Ta5NbCd3Ag (Amm2)

Ta5NbCd3Ag was built from Ta3Au2 (I4/mmm) by replacing 25% of the Au by Ag in an ordered pattern, then replacing Au by Cd, then replacing 16.7% of the Ta by Nb in an ordered pattern.

How was it computed?
The DFT code relaxed the cell in r2SCAN, with the DFT code's soft PAW datasets, plane waves to 500 eV, Gaussian smearing of 0.1 eV. A copy was also relaxed with PBEsol and the machine-learned potential PET-MAD-S 1.6.

Computing times, on virtual CPUs of a shared AMD EPYC server
Method | k-points | One run
r2SCAN | 7×7×7 | 2.7 min on 1 CPU
PBEsol | 7×7×7 | 1.9 min on 1 CPU
PET-MAD-S 1.6 | n/a | under 1 s on 1 CPU
One run is the wall time to compute the 10-atom cell from scratch, at fixed geometry with those k-points, plus any analysis of its bands, orbitals and charges, which differs between methods.

The density of states is a broadened average over interpolated bands, and can be 20% or more from the value at the Fermi level itself.

What does the calculation predict?
Formation energy (eV/atom): r2SCAN gives 0.158, PBEsol gives 0.142, PET-MAD-S 1.6 gives 0.141
Volume per atom (Å³): r2SCAN gives 18.69, PBEsol gives 18.25, PET-MAD-S 1.6 gives 18.58
Bulk modulus (GPa): PBEsol gives 139, PET-MAD-S 1.6 gives 131
Density of states within 0.4 eV of E_F (states/eV per atom): r2SCAN gives 0.50, PBEsol gives 0.55

It has no band gap in r2SCAN, and the states at the Fermi level are mainly Ta d.

What is known of its stability?
At 0 K, r2SCAN finds no imaginary vibration at the zone centre. In r2SCAN it is unstable against its elements.

Where are the atoms?
data_Ta5NbCd3Ag
_symmetry_space_group_name_H-M 'Amm2'
_symmetry_Int_Tables_number 38
_cell_length_a 4.777
_cell_length_b 4.778
_cell_length_c 16.373
_cell_angle_alpha 90
_cell_angle_beta 90
_cell_angle_gamma 90
loop_
_atom_site_label
_atom_site_fract_x
_atom_site_fract_y
_atom_site_fract_z
Nb1 0 0 0.0002
Ta1 0.5 0 0.5007
Ta2 0 0 0.4128
Ta3 0.5 0 0.9129
Ta4 0.5 0 0.0885
Ta5 0 0 0.5886
Ag1 0 0 0.1979
Cd1 0.5 0 0.7003
Cd2 0.5 0 0.2989
Cd3 0 0 0.7993